Relaxed structures: Ba2YNbO6

Biaxial strain was applied to Ba2YNbO6 in the (111) plane. Positive strain is tensile. The atoms and the rest of the lattice relaxed, so that the only stress is the imposed one.

Ba2YNbO6 (Fm-3m), relaxed in RPBE (VASP):
{"group": "Fm-3m", "cell": {"a": 8.607}, "sites": [["Ba", "8c", 0.25, 0.25, 0.25], ["Nb", "4b", 0, 0, 0.5], ["O", "24e", 0, 0, 0.2632], ["Y", "4a", 0, 0, 0]]}

Ba2YNbO6 (Fm-3m), -0.5% biaxial strain in the (111) plane, relaxed in PBE (our DFT code):
{"group": "R-3m", "cell": {"a": 5.986, "c": 14.799}, "sites": [["Ba", "6c", 0, 0, 0.2494], ["Nb", "3b", 0, 0, 0.5], ["O", "18h", 0.0179, 0.509, 0.2451], ["Y", "3a", 0, 0, 0]]}

Ba2YNbO6 (Fm-3m), -0.5% biaxial strain in the (111) plane, relaxed in RPBE (VASP):
{"group": "R-3m", "cell": {"a": 6.055, "c": 14.97}, "sites": [["Ba", "6c", 0, 0, 0.2493], ["Nb", "3b", 0, 0, 0.5], ["O", "18h", 0.0168, 0.5084, 0.2453], ["Y", "3a", 0, 0, 0]]}

Ba2YNbO6 (Fm-3m), -0.5% biaxial strain in the (111) plane, relaxed in r2SCAN (our DFT code):
{"group": "R-3m", "cell": {"a": 5.952, "c": 14.715}, "sites": [["Ba", "6c", 0, 0, 0.2496], ["Nb", "3b", 0, 0, 0.5], ["O", "18h", 0.0181, 0.5091, 0.245], ["Y", "3a", 0, 0, 0]]}

Ba2YNbO6 (Fm-3m), +0.5% biaxial strain in the (111) plane, relaxed in PBE (our DFT code):
{"group": "R-3m", "cell": {"a": 6.046, "c": 14.675}, "sites": [["Ba", "6c", 0, 0, 0.2505], ["Nb", "3b", 0, 0, 0.5], ["O", "18h", 0.0194, 0.5097, 0.2456], ["Y", "3a", 0, 0, 0]]}

Ba2YNbO6 (Fm-3m), +0.5% biaxial strain in the (111) plane, relaxed in RPBE (VASP):
{"group": "R-3m", "cell": {"a": 6.116, "c": 14.848}, "sites": [["Ba", "6c", 0, 0, 0.2506], ["Nb", "3b", 0, 0, 0.5], ["O", "18h", 0.0183, 0.5092, 0.2459], ["Y", "3a", 0, 0, 0]]}

Ba2YNbO6 (Fm-3m), +0.5% biaxial strain in the (111) plane, relaxed in r2SCAN (our DFT code):
{"group": "R-3m", "cell": {"a": 6.012, "c": 14.594}, "sites": [["Ba", "6c", 0, 0, 0.2504], ["Nb", "3b", 0, 0, 0.5], ["O", "18h", 0.0196, 0.5098, 0.2455], ["Y", "3a", 0, 0, 0]]}

Ba2YNbO6 (Fm-3m), +1% biaxial strain in the (111) plane, relaxed in PBE (our DFT code):
{"group": "R-3m", "cell": {"a": 6.076, "c": 14.617}, "sites": [["Ba", "6c", 0, 0, 0.2511], ["Nb", "3b", 0, 0, 0.5], ["O", "18h", 0.0202, 0.5101, 0.2458], ["Y", "3a", 0, 0, 0]]}

Ba2YNbO6 (Fm-3m), +1% biaxial strain in the (111) plane, relaxed in RPBE (VASP):
{"group": "R-3m", "cell": {"a": 6.146, "c": 14.791}, "sites": [["Ba", "6c", 0, 0, 0.2512], ["Nb", "3b", 0, 0, 0.5], ["O", "18h", 0.0191, 0.5095, 0.2461], ["Y", "3a", 0, 0, 0]]}

Ba2YNbO6 (Fm-3m), +1% biaxial strain in the (111) plane, relaxed in r2SCAN (our DFT code):
{"group": "R-3m", "cell": {"a": 6.042, "c": 14.537}, "sites": [["Ba", "6c", 0, 0, 0.2508], ["Nb", "3b", 0, 0, 0.5], ["O", "18h", 0.0203, 0.5101, 0.2458], ["Y", "3a", 0, 0, 0]]}

Ba2YNbO6 (Fm-3m), +1% biaxial strain in the (111) plane, relaxed in PBEsol (SIESTA):
{"group": "R-3m", "cell": {"a": 6.014, "c": 14.469}, "sites": [["Ba", "6c", 0, 0, 0.2508], ["Nb", "3b", 0, 0, 0.5], ["O", "18h", 0.0192, 0.5096, 0.246], ["Y", "3a", 0, 0, 0]]}

Ba2YNbO6 (Fm-3m), +1% biaxial strain in the (111) plane, other dimensions held, relaxed in PBE (our DFT code):
{"group": "R-3m", "cell": {"a": 6.076, "c": 14.736}, "sites": [["Ba", "6c", 0, 0, 0.2507], ["Nb", "3b", 0, 0, 0.5], ["O", "18h", 0.0199, 0.51, 0.2455], ["Y", "3a", 0, 0, 0]]}

Ba2YNbO6 (Fm-3m), +1% biaxial strain in the (111) plane, other dimensions held, relaxed in RPBE (VASP):
{"group": "R-3m", "cell": {"a": 6.146, "c": 14.907}, "sites": [["Ba", "6c", 0, 0, 0.2508], ["Nb", "3b", 0, 0, 0.5], ["O", "18h", 0.0188, 0.5094, 0.2458], ["Y", "3a", 0, 0, 0]]}

Ba2YNbO6 (Fm-3m), +1% biaxial strain in the (111) plane, other dimensions held, relaxed in r2SCAN (our DFT code):
{"group": "R-3m", "cell": {"a": 6.042, "c": 14.653}, "sites": [["Ba", "6c", 0, 0, 0.2505], ["Nb", "3b", 0, 0, 0.5], ["O", "18h", 0.02, 0.51, 0.2455], ["Y", "3a", 0, 0, 0]]}
